Relaxed structures: HfCo4Pt

In HfCo4Pt, every Co atom was replaced by Ni, Cu, Ru or Os. Each began in the structure of HfCo4Pt, and the atoms and the lattice relaxed within its symmetry.

HfCo4Pt (F-43m), spin-polarized, relaxed in r2SCAN:
{"group": "F-43m", "cell": {"a": 6.77}, "sites": [["Co", "16e", 0.1248, 0.1248, 0.6248], ["Hf", "4a", 0, 0, 0], ["Pt", "4c", 0.25, 0.25, 0.25]]}

HfCo4Pt (F-43m), spin-polarized, relaxed in HSE06:
{"group": "F-43m", "cell": {"a": 6.887}, "sites": [["Co", "16e", 0.1291, 0.1291, 0.6291], ["Hf", "4a", 0, 0, 0], ["Pt", "4c", 0.25, 0.25, 0.25]]}

HfCu4Pt (F-43m), relaxed in HSE06:
{"group": "F-43m", "cell": {"a": 6.866}, "sites": [["Cu", "16e", 0.1243, 0.1243, 0.6243], ["Hf", "4a", 0, 0, 0], ["Pt", "4c", 0.25, 0.25, 0.25]]}

HfRu4Pt (F-43m), unstable to distortion according to a learned potential, relaxed in PBEsol:
{"group": "F-43m", "cell": {"a": 7.144}, "sites": [["Hf", "4a", 0, 0, 0], ["Pt", "4c", 0.25, 0.25, 0.25], ["Ru", "16e", 0.1235, 0.1235, 0.6235]]}

HfRu4Pt (F-43m), unstable to distortion according to a learned potential, relaxed in HSE06:
{"group": "F-43m", "cell": {"a": 7.147}, "sites": [["Hf", "4a", 0, 0, 0], ["Pt", "4c", 0.25, 0.25, 0.25], ["Ru", "16e", 0.1229, 0.1229, 0.6229]]}

HfOs4Pt (F-43m), unstable to distortion according to a learned potential, relaxed in PBEsol:
{"group": "F-43m", "cell": {"a": 7.239}, "sites": [["Hf", "4a", 0, 0, 0], ["Os", "16e", 0.124, 0.124, 0.624], ["Pt", "4c", 0.25, 0.25, 0.25]]}

HfOs4Pt (F-43m), unstable to distortion according to a learned potential, relaxed in HSE06:
{"group": "F-43m", "cell": {"a": 7.243}, "sites": [["Hf", "4a", 0, 0, 0], ["Os", "16e", 0.124, 0.124, 0.624], ["Pt", "4c", 0.25, 0.25, 0.25]]}

HfRu4Pt (F-43m), held on the lattice of HfCo4Pt, relaxed in r2SCAN:
{"group": "F-43m", "cell": {"a": 6.77}, "sites": [["Hf", "4a", 0, 0, 0], ["Pt", "4c", 0.25, 0.25, 0.25], ["Ru", "16e", 0.1239, 0.1239, 0.6239]]}

HfRu4Pt (F-43m), held on the lattice of HfCo4Pt, relaxed in PBEsol:
{"group": "F-43m", "cell": {"a": 6.698}, "sites": [["Hf", "4a", 0, 0, 0], ["Pt", "4c", 0.25, 0.25, 0.25], ["Ru", "16e", 0.124, 0.124, 0.624]]}

HfRu4Pt (F-43m), held on the lattice of HfCo4Pt, relaxed in HSE06:
{"group": "F-43m", "cell": {"a": 6.887}, "sites": [["Hf", "4a", 0, 0, 0], ["Pt", "4c", 0.25, 0.25, 0.25], ["Ru", "16e", 0.1234, 0.1234, 0.6234]]}
